Relaxed structures: Ga6P5As

Biaxial strain was applied to Ga6P5As in the (100) plane. Positive strain is tensile. Indices refer to the conventional cell of the ordered crystal (Pmm2). On the cubic axes of the simpler crystal in which P and As aren't told apart, (100) is of the type {110}. The atoms and the rest of the lattice relaxed, so that the only stress is the imposed one.

Ga6P5As (Pmm2), -0.8% biaxial strain in the (100) plane, relaxed in PBE (VASP):
{"group": "Pmm2", "cell": {"a": 3.939, "b": 11.672, "c": 5.49}, "sites": [["As", "1c", 0.5, 0, 0.7508], ["Ga", "1a", 0, 0, 0.0139], ["Ga", "1d", 0.5, 0.5, 0.4968], ["Ga", "2g", 0, 0.3346, 0.9966], ["Ga", "2h", 0.5, 0.1727, 0.4957], ["P", "1b", 0, 0.5, 0.2499], ["P", "2g", 0, 0.17, 0.2512], ["P", "2h", 0.5, 0.3358, 0.7508]]}

Ga6P5As (Pmm2), +0.8% biaxial strain in the (100) plane, relaxed in PBE (VASP):
{"group": "Pmm2", "cell": {"a": 3.908, "b": 11.86, "c": 5.579}, "sites": [["As", "1c", 0.5, 0, 0.7492], ["Ga", "1a", 0, 0, 0.0152], ["Ga", "1d", 0.5, 0.5, 0.4984], ["Ga", "2g", 0, 0.3346, 0.9982], ["Ga", "2h", 0.5, 0.1727, 0.4973], ["P", "1b", 0, 0.5, 0.2484], ["P", "2g", 0, 0.1699, 0.2497], ["P", "2h", 0.5, 0.3358, 0.7492]]}

Ga6P5As (Pmm2), +1.6% biaxial strain in the (100) plane, relaxed in PBE (VASP):
{"group": "Pmm2", "cell": {"a": 3.894, "b": 11.954, "c": 5.623}, "sites": [["As", "1c", 0.5, 0, 0.7485], ["Ga", "1a", 0, 0, 0.0157], ["Ga", "1d", 0.5, 0.5, 0.4991], ["Ga", "2g", 0, 0.3346, 0.9988], ["Ga", "2h", 0.5, 0.1727, 0.4979], ["P", "1b", 0, 0.5, 0.2478], ["P", "2g", 0, 0.1699, 0.2491], ["P", "2h", 0.5, 0.3358, 0.7485]]}

Ga6P5As (Pmm2), +1.6% biaxial strain in the (100) plane, other dimensions held, relaxed in PBE (VASP):
{"group": "Pmm2", "cell": {"a": 3.924, "b": 11.954, "c": 5.623}, "sites": [["As", "1c", 0.5, 0, 0.7491], ["Ga", "1a", 0, 0, 0.0151], ["Ga", "1d", 0.5, 0.5, 0.4986], ["Ga", "2g", 0, 0.3346, 0.9984], ["Ga", "2h", 0.5, 0.1727, 0.4974], ["P", "1b", 0, 0.5, 0.2483], ["P", "2g", 0, 0.1699, 0.2496], ["P", "2h", 0.5, 0.3358, 0.749]]}
